Relaxed structures: IrP2

The amount of Sb in IrP2 was varied, by putting it in place of one P atom (site 2 of 2) in cells of 48, 24 and 12 atoms. In each cell the atoms and the lattice relaxed.

IrP2 (P21/c), relaxed in r2SCAN (our DFT code):
{"group": "P2_1/c", "cell": {"a": 5.77, "b": 5.806, "c": 5.87, "beta": 111.32}, "sites": [["Ir", "4e", 0.2279, 0.0011, 0.2085], ["P", "4e", 0.1655, 0.1235, 0.8119], ["P", "4e", 0.3421, 0.6183, 0.1298]]}

IrP2 (P21/c), relaxed in r2SCAN+D3(BJ) (our DFT code):
{"group": "P2_1/c", "cell": {"a": 5.744, "b": 5.784, "c": 5.846, "beta": 111.38}, "sites": [["Ir", "4e", 0.228, 0.001, 0.2082], ["P", "4e", 0.1658, 0.1235, 0.8113], ["P", "4e", 0.342, 0.6185, 0.1294]]}

IrP2 (P21/c), relaxed in r2SCANh (our DFT code):
{"group": "P2_1/c", "cell": {"a": 5.75, "b": 5.79, "c": 5.852, "beta": 111.4}, "sites": [["Ir", "4e", 0.2277, 0.0012, 0.2081], ["P", "4e", 0.1655, 0.1234, 0.8115], ["P", "4e", 0.342, 0.6182, 0.1294]]}

Sb substituting for P (site 2 of 2) in IrP2 (P21/c), 6.25% Sb, relaxed in r2SCAN (our DFT code):
24
Lattice="3.6751 -0.0062 5.5081 -5.8605 5.8886 0.0192 -5.8058 -5.8343 -0.0039" pbc="T T T"
Sb -4.136 -2.209 0.746
P -4.105 3.675 0.712
P -7.203 -0.674 1.044
P -1.359 -0.724 1.033
Ir -10.797 0.046 1.171
Ir -4.996 0.133 1.17
Ir -1.851 -2.935 1.614
Ir -1.992 2.949 1.623
P -5.507 2.284 1.703
P -5.656 -3.759 1.804
P -8.617 0.736 2.047
P -2.813 0.714 2.042
P 0.649 -0.695 3.472
P -5.206 -0.643 3.485
P -2.405 -2.194 3.775
Ir -6.013 2.934 3.848
P -2.465 3.675 3.801
Ir -6.038 -2.905 3.926
Ir -3.035 0.018 4.355
Ir 2.8 -0.016 4.355
P -0.8 0.741 4.491
P -6.626 0.764 4.483
P -3.852 -3.596 4.786
P -3.876 2.259 4.797

Sb substituting for P (site 2 of 2) in IrP2 (P21/c), 6.25% Sb, relaxed in PBEsol (our DFT code):
24
Lattice="3.6431 -0.0062 5.4728 -5.8291 5.8681 0.0321 -5.7689 -5.8083 0.0052" pbc="T T T"
Sb -4.117 -2.194 0.743
P -4.075 3.676 0.703
P -1.359 -0.724 1.038
P -7.169 -0.671 1.06
Ir -10.73 0.047 1.178
Ir -4.969 0.137 1.169
Ir -1.845 -2.929 1.614
Ir -1.989 2.936 1.626
P -5.472 2.279 1.694
P -5.626 -3.753 1.799
P -2.806 0.721 2.047
P -8.576 0.746 2.063
P 0.645 -0.701 3.443
P -5.177 -0.645 3.465
P -2.399 -2.177 3.766
Ir -5.979 2.929 3.832
P -2.462 3.669 3.796
Ir -6.002 -2.883 3.909
Ir -3.028 0.023 4.344
Ir 2.771 -0.011 4.334
P -0.798 0.743 4.46
P -6.59 0.77 4.464
P -3.841 -3.586 4.779
P -3.868 2.242 4.792

Sb substituting for P (site 2 of 2) in IrP2 (P21/c), 6.25% Sb, relaxed in r2SCAN+D3(BJ) (our DFT code):
24
Lattice="3.6546 -0.006 5.4811 -5.8342 5.8665 0.0234 -5.7781 -5.8108 -0.001" pbc="T T T"
Sb -4.119 -2.199 0.743
P -4.086 3.664 0.709
P -7.174 -0.67 1.047
P -1.357 -0.72 1.032
Ir -10.746 0.046 1.171
Ir -4.973 0.133 1.167
Ir -1.845 -2.925 1.608
Ir -1.985 2.938 1.619
P -5.48 2.278 1.695
P -5.629 -3.745 1.796
P -8.579 0.736 2.045
P -2.801 0.713 2.036
P 0.644 -0.694 3.455
P -5.184 -0.641 3.47
P -2.399 -2.185 3.762
Ir -5.985 2.924 3.833
P -2.458 3.662 3.789
Ir -6.009 -2.891 3.91
Ir -3.024 0.019 4.338
Ir 2.783 -0.015 4.336
P -0.795 0.738 4.468
P -6.594 0.762 4.464
P -3.836 -3.582 4.768
P -3.861 2.249 4.78

Sb substituting for P (site 2 of 2) in IrP2 (P21/c), 6.25% Sb, relaxed in r2SCANh (our DFT code):
24
Lattice="3.6585 -0.0058 5.4846 -5.8403 5.872 0.0236 -5.7862 -5.8183 0.0001" pbc="T T T"
Sb -4.122 -2.203 0.744
P -4.091 3.663 0.711
P -7.181 -0.672 1.047
P -1.356 -0.721 1.032
Ir -10.761 0.045 1.173
Ir -4.98 0.131 1.167
Ir -1.847 -2.927 1.61
Ir -1.985 2.941 1.621
P -5.489 2.278 1.699
P -5.636 -3.747 1.798
P -8.589 0.733 2.047
P -2.805 0.711 2.038
P 0.645 -0.692 3.457
P -5.19 -0.641 3.473
P -2.401 -2.189 3.763
Ir -5.995 2.925 3.837
P -2.46 3.665 3.79
Ir -6.02 -2.897 3.914
Ir -3.027 0.018 4.342
Ir 2.788 -0.016 4.339
P -0.799 0.738 4.473
P -6.605 0.761 4.469
P -3.843 -3.585 4.772
P -3.866 2.253 4.783

Sb substituting for P (site 2 of 2) in IrP2 (P21/c), 6.25% Sb, relaxed in HSE06 (our DFT code):
24
Lattice="3.642 -0.0055 5.4658 -5.8243 5.8651 0.0308 -5.7687 -5.8098 0.0054" pbc="T T T"
Sb -4.114 -2.198 0.743
P -4.079 3.662 0.707
P -1.357 -0.719 1.036
P -7.164 -0.67 1.057
Ir -10.729 0.045 1.177
Ir -4.967 0.132 1.166
Ir -1.844 -2.925 1.609
Ir -1.983 2.937 1.623
P -5.471 2.278 1.695
P -5.621 -3.745 1.795
P -2.799 0.712 2.04
P -8.568 0.735 2.056
P 0.64 -0.692 3.442
P -5.178 -0.64 3.464
P -2.4 -2.185 3.759
Ir -5.979 2.924 3.83
P -2.461 3.661 3.789
Ir -6.005 -2.89 3.905
Ir -3.024 0.019 4.337
Ir 2.774 -0.014 4.328
P -0.797 0.737 4.456
P -6.587 0.762 4.459
P -3.837 -3.579 4.768
P -3.861 2.249 4.781

Sb substituting for P (site 2 of 2) in IrP2 (P21/c), 12.5% Sb, relaxed in r2SCAN (our DFT code):
12
Lattice="5.8974 -0.0602 -0.012 -0.0605 5.9212 0.0277 -2.186 0.0483 5.5647" pbc="T T T"
Sb 1.705 3.696 0.742
P 4.466 5.156 1.059
Ir 0.835 0.089 1.178
Ir 3.957 2.908 1.65
P 0.186 2.151 1.798
P 3.064 0.682 2.047
P 0.584 5.245 3.53
P 3.416 3.668 3.818
Ir -0.223 2.941 3.898
Ir 2.769 5.901 4.407
P -0.819 0.766 4.527
P 1.966 2.253 4.828

Sb substituting for P (site 2 of 2) in IrP2 (P21/c), 12.5% Sb, relaxed in PBEsol (our DFT code):
12
Lattice="5.8627 -0.0665 -0.0235 -0.0668 5.8979 0.0317 -2.184 0.0543 5.54" pbc="T T T"
Sb 1.689 3.689 0.729
P 4.423 5.126 1.056
Ir 0.829 0.09 1.165
Ir 3.924 2.888 1.641
P 0.18 2.138 1.782
P 3.035 0.684 2.04
P 0.574 5.217 3.505
P 3.384 3.66 3.8
Ir -0.223 2.937 3.872
Ir 2.735 5.881 4.388
P -0.816 0.77 4.497
P 1.938 2.235 4.812

Sb substituting for P (site 2 of 2) in IrP2 (P21/c), 12.5% Sb, relaxed in LDA (VASP):
12
Lattice="5.8532 -0.0644 -0.025 -0.0647 5.8872 0.0308 -2.182 0.0527 5.53" pbc="T T T"
Sb 1.689 3.685 0.726
P 4.417 5.119 1.052
Ir 0.829 0.087 1.163
Ir 3.917 2.884 1.636
P 0.181 2.134 1.778
P 3.03 0.684 2.035
P 0.573 5.206 3.498
P 3.376 3.653 3.793
Ir -0.223 2.932 3.866
Ir 2.731 5.871 4.378
P -0.815 0.767 4.489
P 1.935 2.231 4.801

Sb substituting for P (site 2 of 2) in IrP2 (P21/c), 12.5% Sb, relaxed in r2SCAN+D3(BJ) (our DFT code):
12
Lattice="5.8694 -0.0615 -0.0156 -0.0618 5.8986 0.0288 -2.179 0.0498 5.5409" pbc="T T T"
Sb 1.694 3.683 0.737
P 4.438 5.135 1.056
Ir 0.831 0.089 1.171
Ir 3.935 2.895 1.642
P 0.185 2.143 1.787
P 3.048 0.68 2.037
P 0.578 5.224 3.513
P 3.394 3.654 3.803
Ir -0.222 2.932 3.88
Ir 2.751 5.88 4.388
P -0.813 0.764 4.504
P 1.953 2.244 4.808

Sb substituting for P (site 2 of 2) in IrP2 (P21/c), 12.5% Sb, relaxed in r2SCANh (our DFT code):
12
Lattice="5.8761 -0.059 -0.0163 -0.0593 5.9047 0.028 -2.1822 0.0481 5.5452" pbc="T T T"
Sb 1.697 3.685 0.737
P 4.448 5.143 1.055
Ir 0.831 0.088 1.17
Ir 3.941 2.902 1.642
P 0.185 2.146 1.789
P 3.052 0.68 2.038
P 0.58 5.231 3.515
P 3.4 3.657 3.803
Ir -0.224 2.933 3.883
Ir 2.757 5.886 4.391
P -0.817 0.763 4.508
P 1.955 2.249 4.811

Sb substituting for P (site 2 of 2) in IrP2 (P21/c), 12.5% Sb, relaxed in HSE06 (our DFT code):
12
Lattice="5.8589 -0.0606 -0.0229 -0.0609 5.8972 0.0297 -2.1821 0.0504 5.5321" pbc="T T T"
Sb 1.689 3.683 0.73
P 4.428 5.136 1.054
Ir 0.829 0.088 1.163
Ir 3.925 2.896 1.636
P 0.184 2.143 1.78
P 3.04 0.679 2.033
P 0.573 5.225 3.501
P 3.382 3.653 3.793
Ir -0.225 2.932 3.869
Ir 2.742 5.88 4.38
P -0.815 0.763 4.491
P 1.944 2.246 4.801
